Ta2Nb3VC3 (P3m1)

The starting structure is that of Ta2C (P-3m1), with 1/2 of the Ta replaced by Nb and 1/6 of the Ta replaced by V in one ordered arrangement.

Method
The DFT code relaxed the cell in r2SCAN, with the DFT code's soft PAW datasets, plane waves to 500 eV, Gaussian smearing of 0.1 eV. A copy was also relaxed with PBEsol.

Computing times, on virtual CPUs of a shared AMD EPYC server
Method | k-points | One run
r2SCAN | 12×12×2 | 45 s on 1 CPU
PBEsol | 12×12×2 | 31 s on 1 CPU
r2SCAN+D3(BJ) | 12×12×2 | 32 s on 1 CPU
HSE06 | 11×11×2 | 53 s on 4 CPUs
One run is the wall time to compute the 9-atom cell from scratch, at fixed geometry with those k-points, plus any analysis of its bands, orbitals and charges, which differs between methods.

The formation energy's elemental references include diamond-cubic C. The resistivity is only the part that phonons cause in a perfect, ordered crystal, by the Boltzmann equation with harmonic phonons and no thermal expansion. In tests, half of 74 compounds measured 1.1 to 2 times r2SCAN's value, or 1.2 to 2.1 times PBEsol's, in part from their defects. A quarter measured more, carbides often several times as much, and a few about a third less than was computed. Spin-orbit coupling is left out, and can matter with Ta: in tests with Ta, W, Re, Ir and Pt, leaving it out put the resistivity 4 to 36% low. The mean over directions is the inverse of the mean conductivity, and is near a polycrystal's value.

Properties
Property | r2SCAN | PBEsol
Formation energy (eV/atom) | −0.623 | −0.559
Volume per atom (Å³) | 13.49 | 13.25
Resistivity from phonons at 300 K (mean over directions), in μΩ cm | 27.2 | 36.6
Bulk modulus (GPa) | n/a | 243

It has no band gap in r2SCAN, and the states at the Fermi level are mainly Nb d, V d and Ta d. It has none in HSE06 either.

Stability
At 0 K, r2SCAN finds no imaginary vibration in a supercell of 450 atoms.

Structure
{"space_group": "P3m1 (No. 156)", "abc_angstrom": [3.093, 3.093, 14.655], "angles": [90, 90, 120], "sites": [["C", "1a", 0, 0, 0.0091], ["C", "1a", 0, 0, 0.3256], ["C", "1a", 0, 0, 0.6687], ["V", "1b", 0.3333, 0.6667, 0.0822], ["Nb", "1b", 0.3333, 0.6667, 0.4125], ["Nb", "1c", 0.6667, 0.3333, 0.5828], ["Nb", "1b", 0.3333, 0.6667, 0.7549], ["Ta", "1c", 0.6667, 0.3333, 0.2408], ["Ta", "1c", 0.6667, 0.3333, 0.9233]]}